Relaxed structures: MgCd3S3Se

Films of MgCd3S3Se with (11-20) faces were cut to different thicknesses. Each has the bulk's composition, and bare surfaces. Indices refer to the conventional cell of the ordered crystal (P3m1). The in-plane lattice was held at the bulk's, and all atoms relaxed.

MgCd3S3Se (P3m1), relaxed in HSE06:
{"group": "P3m1", "cell": {"a": 4.177, "c": 13.585}, "sites": [["Cd", "1b", "1/3", "2/3", 0.997], ["Cd", "1c", "2/3", "1/3", 0.2453], ["Cd", "1c", "2/3", "1/3", 0.7477], ["Mg", "1b", "1/3", "2/3", 0.5101], ["S", "1b", "1/3", "2/3", 0.8088], ["S", "1c", "2/3", "1/3", 0.0577], ["S", "1c", "2/3", "1/3", 0.5597], ["Se", "1b", "1/3", "2/3", 0.3197]]}

The (11-20) surface of MgCd3S3Se (P3m1), 4.1 Å film, relaxed in HSE06:
16
Lattice="13.5835 0 0 0 7.2348 0 0 0 15.0712" pbc="T T F"
Se 9.18 1.316 6.163
S 2.439 1.174 6.359
S 12.607 6.006 6.367
S 5.887 5.995 6.512
Cd 0.122 0.839 7.139
Mg 6.913 0.805 7.115
Cd 10.297 6.433 7.134
Cd 3.547 6.371 7.183
Cd 3.547 2.753 7.888
Cd 10.297 2.816 7.937
Cd 0.122 4.456 7.932
Mg 6.913 4.423 7.956
S 5.887 2.378 8.559
S 12.607 2.388 8.704
S 2.439 4.792 8.712
Se 9.18 4.933 8.908

The (11-20) surface of MgCd3S3Se (P3m1), 4.1 Å film, relaxed in PBEsol:
16
Lattice="13.4641 0 0 0 7.1748 0 0 0 15.0712" pbc="T T F"
Se 9.103 1.322 6.151
S 2.418 1.142 6.354
S 12.494 5.988 6.355
S 5.825 5.922 6.465
Mg 6.853 0.774 7.143
Cd 0.123 0.853 7.174
Cd 3.519 6.296 7.198
Cd 10.209 6.403 7.159
Cd 3.519 2.708 7.873
Cd 10.209 2.816 7.912
Cd 0.123 4.44 7.897
Mg 6.853 4.362 7.929
S 5.825 2.335 8.606
S 12.494 2.4 8.717
S 2.418 4.729 8.718
Se 9.103 4.909 8.92

The (11-20) surface of MgCd3S3Se (P3m1), 4.1 Å film, relaxed in r2SCAN:
16
Lattice="13.5785 0 0 0 7.2226 0 0 0 15.0712" pbc="T T F"
Se 9.182 1.321 6.155
S 2.431 1.179 6.345
S 12.603 5.981 6.35
S 5.88 5.982 6.514
Cd 0.121 0.824 7.148
Mg 6.914 0.804 7.111
Cd 10.301 6.431 7.142
Cd 3.541 6.369 7.194
Cd 3.541 2.758 7.877
Cd 10.301 2.819 7.929
Cd 0.121 4.435 7.923
Mg 6.914 4.415 7.96
S 5.88 2.371 8.557
S 12.603 2.37 8.721
S 2.431 4.79 8.726
Se 9.182 4.932 8.916

The (11-20) surface of MgCd3S3Se (P3m1), 6.2 Å film, relaxed in HSE06:
24
Lattice="13.5835 0 0 0 7.2348 0 0 0 17.1424" pbc="T T F"
Se 9.242 1.407 6.219
S 2.547 1.332 6.389
S 12.734 5.885 6.377
S 5.949 5.937 6.514
Cd 0.188 0.826 6.842
Cd 10.363 6.405 6.756
Mg 6.883 0.86 6.862
Cd 3.573 6.385 6.864
S 5.926 2.336 8.571
S 12.662 2.323 8.571
Cd 3.293 2.423 8.571
Cd 10.043 2.354 8.571
Mg 6.581 4.771 8.571
Cd 13.425 4.786 8.571
S 2.468 4.861 8.571
Se 9.203 4.888 8.571
Cd 0.188 0.826 10.3
Mg 6.883 0.86 10.281
Cd 3.573 6.385 10.279
Cd 10.363 6.405 10.386
S 5.949 5.937 10.629
S 2.547 1.332 10.753
S 12.734 5.885 10.765
Se 9.242 1.407 10.924

The (11-20) surface of MgCd3S3Se (P3m1), 6.2 Å film, relaxed in PBEsol:
24
Lattice="13.4641 0 0 0 7.1748 0 0 0 17.1424" pbc="T T F"
Se 9.182 1.422 6.216
S 2.52 1.337 6.394
S 12.626 5.824 6.383
S 5.886 5.857 6.493
Cd 10.288 6.384 6.813
Cd 0.193 0.799 6.899
Mg 6.833 0.832 6.87
Cd 3.547 6.358 6.914
S 5.855 2.3 8.571
Cd 9.948 2.325 8.571
S 12.541 2.319 8.571
Cd 3.255 2.391 8.571
Mg 6.493 4.725 8.571
S 2.438 4.81 8.571
Se 9.113 4.846 8.571
Cd 13.305 4.759 8.571
Cd 0.193 0.799 10.244
Cd 3.547 6.358 10.228
Mg 6.833 0.832 10.273
Cd 10.288 6.384 10.33
S 5.886 5.857 10.649
S 2.52 1.337 10.749
S 12.626 5.824 10.76
Se 9.182 1.422 10.926

The (11-20) surface of MgCd3S3Se (P3m1), 6.2 Å film, relaxed in r2SCAN:
24
Lattice="13.5785 0 0 0 7.2226 0 0 0 17.1424" pbc="T T F"
Se 9.239 1.416 6.212
S 2.546 1.341 6.382
S 12.73 5.859 6.369
S 5.947 5.924 6.514
Cd 10.368 6.411 6.774
Cd 0.197 0.804 6.861
Mg 6.881 0.862 6.855
Cd 3.575 6.386 6.885
S 5.922 2.33 8.571
Cd 10.035 2.342 8.571
S 12.65 2.311 8.571
Cd 3.287 2.418 8.571
Mg 6.581 4.76 8.571
Cd 13.408 4.774 8.571
S 2.453 4.851 8.571
Se 9.199 4.878 8.571
Cd 0.197 0.804 10.281
Mg 6.881 0.862 10.287
Cd 3.575 6.386 10.257
Cd 10.368 6.411 10.369
S 5.947 5.924 10.629
S 2.546 1.341 10.76
S 12.73 5.859 10.774
Se 9.239 1.416 10.931

The (11-20) surface of MgCd3S3Se (P3m1), 8.3 Å film, relaxed in HSE06:
32
Lattice="13.5835 0 0 0 7.2348 0 0 0 19.2136" pbc="T T F"
Se 9.24 1.362 6.113
S 2.557 1.288 6.34
S 12.728 5.93 6.349
S 5.969 5.979 6.538
Cd 0.224 0.823 6.936
Cd 10.368 6.417 6.852
Mg 6.952 0.855 7.006
Cd 3.607 6.4 6.995
Cd 10.141 2.405 8.338
Cd 3.336 2.435 8.43
Cd 13.493 4.783 8.442
Mg 6.61 4.766 8.511
S 5.926 2.368 8.618
S 12.704 2.354 8.595
S 2.498 4.844 8.631
Se 9.216 4.87 8.621
S 2.498 1.227 10.583
Se 9.216 1.253 10.593
S 5.926 5.985 10.595
S 12.704 5.971 10.619
Mg 6.61 1.148 10.702
Cd 13.493 1.165 10.772
Cd 3.336 6.052 10.784
Cd 10.141 6.022 10.875
Cd 3.607 2.782 12.219
Mg 6.952 4.472 12.208
Cd 0.224 4.44 12.278
Cd 10.368 2.8 12.362
S 5.969 2.362 12.676
S 12.728 2.313 12.864
S 2.557 4.905 12.874
Se 9.24 4.979 13.101

The (11-20) surface of MgCd3S3Se (P3m1), 8.3 Å film, relaxed in PBEsol:
32
Lattice="13.4641 0 0 0 7.1748 0 0 0 19.2136" pbc="T T F"
Se 9.183 1.369 6.115
S 2.53 1.285 6.359
S 12.616 5.875 6.369
S 5.909 5.909 6.514
Cd 10.292 6.398 6.927
Cd 0.231 0.794 7.008
Mg 6.913 0.825 7.042
Cd 3.588 6.371 7.054
Cd 10.054 2.382 8.343
Cd 3.293 2.405 8.446
Mg 6.528 4.719 8.505
Cd 13.372 4.754 8.456
S 5.853 2.337 8.633
S 12.589 2.347 8.613
S 2.469 4.798 8.64
Se 9.131 4.829 8.642
S 2.469 1.211 10.574
Se 9.131 1.242 10.572
S 5.853 5.924 10.581
S 12.589 5.934 10.601
Mg 6.528 1.132 10.709
Cd 13.372 1.167 10.758
Cd 3.293 5.993 10.768
Cd 10.054 5.97 10.87
Cd 3.588 2.784 12.159
Cd 0.231 4.381 12.206
Mg 6.913 4.412 12.172
Cd 10.292 2.811 12.286
S 5.909 2.322 12.7
S 12.616 2.288 12.845
S 2.53 4.873 12.855
Se 9.183 4.956 13.098

The (11-20) surface of MgCd3S3Se (P3m1), 8.3 Å film, relaxed in r2SCAN:
32
Lattice="13.5785 0 0 0 7.2226 0 0 0 19.2136" pbc="T T F"
Se 9.241 1.367 6.102
S 2.555 1.294 6.33
S 12.723 5.909 6.342
S 5.964 5.967 6.542
Cd 10.374 6.424 6.88
Cd 0.234 0.802 6.961
Mg 6.953 0.856 6.996
Cd 3.609 6.406 7.025
Cd 10.137 2.397 8.334
Cd 3.332 2.43 8.427
Cd 13.482 4.773 8.442
Mg 6.608 4.755 8.516
S 12.695 2.346 8.6
S 5.921 2.361 8.615
S 2.489 4.835 8.64
Se 9.211 4.86 8.627
S 2.489 1.223 10.573
Se 9.211 1.249 10.587
S 5.921 5.972 10.599
S 12.695 5.957 10.614
Mg 6.608 1.144 10.698
Cd 13.482 1.162 10.771
Cd 3.332 6.041 10.786
Cd 10.137 6.008 10.88
Cd 3.609 2.795 12.188
Mg 6.953 4.468 12.217
Cd 10.374 2.813 12.334
Cd 0.234 4.413 12.252
S 5.964 2.356 12.672
S 12.723 2.298 12.871
S 2.555 4.906 12.883
Se 9.241 4.978 13.111

The (11-20) surface of MgCd3S3Se (P3m1), 10.4 Å film, relaxed in HSE06:
40
Lattice="13.5835 0 0 0 7.2348 0 0 0 21.2848" pbc="T T F"
Se 9.255 1.39 6.119
S 12.767 5.92 6.342
S 2.589 1.315 6.365
S 5.998 5.975 6.575
Cd 10.399 6.429 6.749
Cd 0.25 0.822 6.894
Cd 3.633 6.41 6.949
Mg 6.969 0.862 6.997
Cd 10.131 2.378 8.394
Cd 3.349 2.42 8.5
S 12.704 2.363 8.538
Cd 13.494 4.796 8.477
Se 9.224 4.858 8.48
S 5.939 2.382 8.608
S 2.499 4.83 8.55
Mg 6.622 4.783 8.581
S 2.531 1.225 10.642
Mg 6.607 1.163 10.642
Se 9.214 1.239 10.642
Cd 13.535 1.189 10.642
Cd 3.327 6.019 10.642
S 5.91 5.999 10.642
Cd 10.193 6.01 10.642
S 12.748 5.983 10.642
S 5.939 2.382 12.677
S 12.704 2.363 12.747
S 2.499 4.83 12.735
Mg 6.622 4.783 12.703
Cd 3.349 2.42 12.785
Cd 13.494 4.796 12.808
Se 9.224 4.858 12.804
Cd 10.131 2.378 12.891
Mg 6.969 0.862 14.287
Cd 3.633 6.41 14.336
Cd 0.25 0.822 14.39
Cd 10.399 6.429 14.536
S 5.998 5.975 14.71
S 2.589 1.315 14.919
S 12.767 5.92 14.943
Se 9.255 1.39 15.166

The (11-20) surface of MgCd3S3Se (P3m1), 10.4 Å film, relaxed in PBEsol:
40
Lattice="13.4641 0 0 0 7.1748 0 0 0 21.2848" pbc="T T F"
Se 9.203 1.402 6.133
S 2.562 1.314 6.394
S 12.663 5.858 6.373
S 5.941 5.899 6.562
Cd 10.331 6.412 6.829
Cd 0.259 0.791 6.98
Mg 6.932 0.831 7.027
Cd 3.615 6.384 7.022
Cd 10.043 2.355 8.415
Cd 3.309 2.394 8.522
Se 9.141 4.82 8.5
Cd 13.376 4.762 8.503
S 5.869 2.353 8.611
S 12.588 2.353 8.564
Mg 6.543 4.739 8.589
S 2.472 4.785 8.569
S 2.499 1.216 10.642
Mg 6.529 1.151 10.642
Se 9.132 1.233 10.642
Cd 13.409 1.182 10.642
S 5.835 5.944 10.642
S 12.635 5.937 10.642
Cd 3.28 5.969 10.642
Cd 10.104 5.962 10.642
S 5.869 2.353 12.674
S 12.588 2.353 12.721
Mg 6.543 4.739 12.696
S 2.472 4.785 12.716
Cd 3.309 2.394 12.763
Se 9.141 4.82 12.785
Cd 13.376 4.762 12.782
Cd 10.043 2.355 12.87
Cd 0.259 0.791 14.305
Mg 6.932 0.831 14.257
Cd 3.615 6.384 14.263
Cd 10.331 6.412 14.455
S 5.941 5.899 14.723
S 2.562 1.314 14.891
S 12.663 5.858 14.912
Se 9.203 1.402 15.152

The (11-20) surface of MgCd3S3Se (P3m1), 10.4 Å film, relaxed in r2SCAN:
40
Lattice="13.5785 0 0 0 7.2226 0 0 0 21.2848" pbc="T T F"
Se 9.255 1.399 6.113
S 12.763 5.897 6.337
S 2.588 1.324 6.36
S 5.995 5.963 6.576
Cd 10.405 6.438 6.775
Cd 0.261 0.8 6.92
Mg 6.969 0.865 6.99
Cd 3.636 6.416 6.977
Cd 10.127 2.369 8.397
Cd 3.346 2.415 8.503
S 12.696 2.354 8.541
Se 9.219 4.849 8.483
Cd 13.483 4.785 8.48
S 5.935 2.377 8.607
S 2.489 4.821 8.552
Mg 6.62 4.773 8.583
S 2.529 1.223 10.642
Mg 6.602 1.158 10.642
Se 9.207 1.237 10.642
Cd 13.53 1.187 10.642
Cd 3.323 6.005 10.642
S 5.905 5.985 10.642
Cd 10.191 5.998 10.642
S 12.743 5.971 10.642
S 5.935 2.377 12.678
S 12.696 2.354 12.744
S 2.489 4.821 12.732
Mg 6.62 4.773 12.702
Cd 3.346 2.415 12.782
Se 9.219 4.849 12.801
Cd 13.483 4.785 12.805
Cd 10.127 2.369 12.888
Mg 6.969 0.865 14.295
Cd 3.636 6.416 14.308
Cd 0.261 0.8 14.365
Cd 10.405 6.438 14.51
S 5.995 5.963 14.709
S 2.588 1.324 14.924
S 12.763 5.897 14.948
Se 9.255 1.399 15.171
